Relaxed structures: Sc2GaAlO6

In Sc2GaAlO6 at 16 GPa, every Ga atom was replaced by Y, In or Lu. Each began in the structure of Sc2GaAlO6, and the atoms and the lattice relaxed at 16 GPa within its symmetry.

Sc2YAlO6 (P-6m2), at 16 GPa, relaxed in LDA (VASP):
{"group": "P-6m2", "cell": {"a": 3.361, "c": 11.231}, "sites": [["Al", "1a", 0, 0, 0], ["O", "1e", "2/3", "1/3", 0], ["O", "1f", "2/3", "1/3", 0.5], ["O", "2g", 0, 0, 0.1552], ["O", "2h", "1/3", "2/3", 0.3073], ["Sc", "2i", "2/3", "1/3", 0.228], ["Y", "1d", "1/3", "2/3", 0.5]]}

Sc2InAlO6 (P-6m2), at 16 GPa, relaxed in LDA (VASP):
{"group": "P-6m2", "cell": {"a": 3.293, "c": 11.276}, "sites": [["Al", "1a", 0, 0, 0], ["In", "1d", "1/3", "2/3", 0.5], ["O", "1e", "2/3", "1/3", 0], ["O", "1f", "2/3", "1/3", 0.5], ["O", "2g", 0, 0, 0.1562], ["O", "2h", "1/3", "2/3", 0.3143], ["Sc", "2i", "2/3", "1/3", 0.2332]]}

Sc2LuAlO6 (P-6m2), at 16 GPa, relaxed in LDA (VASP):
{"group": "P-6m2", "cell": {"a": 3.326, "c": 11.24}, "sites": [["Al", "1a", 0, 0, 0], ["Lu", "1d", "1/3", "2/3", 0.5], ["O", "1e", "2/3", "1/3", 0], ["O", "1f", "2/3", "1/3", 0.5], ["O", "2g", 0, 0, 0.1559], ["O", "2h", "1/3", "2/3", 0.3112], ["Sc", "2i", "2/3", "1/3", 0.231]]}
